Relaxed structures: Ag3BiSe4

In Ag3BiSe4, every Se atom was replaced by S or Te. Each began in the structure of Ag3BiSe4, and the atoms and the lattice relaxed within its symmetry.

Ag3BiS4 (C2/m), relaxed in PBEsol (VASP):
{"group": "C2/m", "cell": {"a": 10.428, "b": 7.617, "c": 3.991, "beta": 90.73}, "sites": [["Ag", "2a", 0, 0, 0], ["Ag", "4f", 0.25, 0.25, 0.5], ["Bi", "2b", 0, 0.5, 0], ["S", "4h", 0, 0.2418, 0.5], ["S", "4i", 0.2381, 0, 0.8806]]}

Ag3BiS4 (C2/m), held on the lattice of Ag3BiSe4, relaxed in r2SCAN (VASP):
{"group": "C2/m", "cell": {"a": 11.03, "b": 8.063, "c": 4.187, "beta": 90.54}, "sites": [["Ag", "2a", 0, 0, 0], ["Ag", "4f", 0.25, 0.25, 0.5], ["Bi", "2b", 0, 0.5, 0], ["S", "4h", 0, 0.2531, 0.5], ["S", "4i", 0.2431, 0, 0.8434]]}

Ag3BiS4 (C2/m), held on the lattice of Ag3BiSe4, relaxed in PBEsol (VASP):
{"group": "C2/m", "cell": {"a": 10.949, "b": 7.881, "c": 4.118, "beta": 90.47}, "sites": [["Ag", "2a", 0, 0, 0], ["Ag", "4f", 0.25, 0.25, 0.5], ["Bi", "2b", 0, 0.5, 0], ["S", "4h", 0, 0.2458, 0.5], ["S", "4i", 0.2415, 0, 0.8489]]}
